Relaxed structures: La4GeP2Se

In La4GeP2Se, a fraction x of the Ge atoms was replaced by Si. Every composition used one cell of 16 atoms with 2 of these sites, and the atoms and the lattice relaxed.

La4GeP2Se (P-1), relaxed in PBEsol (Quantum ESPRESSO):
{"group": "P-1", "cell": {"a": 8.513, "b": 8.54, "c": 8.545, "alpha": 60.15, "beta": 60.16, "gamma": 60.17}, "sites": [["Ge", "1a", 0, 0, 0], ["Ge", "1d", 0.5, 0, 0], ["La", "2i", 0.2417, 0.7525, 0.2554], ["La", "2i", 0.2428, 0.7573, 0.7482], ["La", "2i", 0.2438, 0.2485, 0.2563], ["La", "2i", 0.2461, 0.252, 0.7481], ["P", "1b", 0, 0, 0.5], ["P", "1c", 0, 0.5, 0], ["P", "1f", 0.5, 0, 0.5], ["P", "1g", 0, 0.5, 0.5], ["Se", "1e", 0.5, 0.5, 0], ["Se", "1h", 0.5, 0.5, 0.5]]}
